Relaxed structures: In7GaP4As4

In In7GaP4As4, every In atom was replaced by Al or Sb. Each began in the structure of In7GaP4As4, and the atoms and the lattice relaxed within its symmetry.

Sb7GaP4As4 (Pmm2), held on the lattice of In7GaP4As4, relaxed in PBE (VASP):
{"group": "Pmm2", "cell": {"a": 8.506, "b": 8.523, "c": 6.013}, "sites": [["As", "2g", 0, 0.2457, 0.9373], ["As", "2h", 0.5, 0.2356, 0.0558], ["Ga", "1d", 0.5, 0.5, 0.9029], ["P", "2e", 0.2446, 0, 0.3884], ["P", "2f", 0.318, 0.5, 0.6096], ["Sb", "1a", 0, 0, 0.6506], ["Sb", "1b", 0, 0.5, 0.6673], ["Sb", "1c", 0.5, 0, 0.6488], ["Sb", "4i", 0.236, 0.308, 0.287]]}
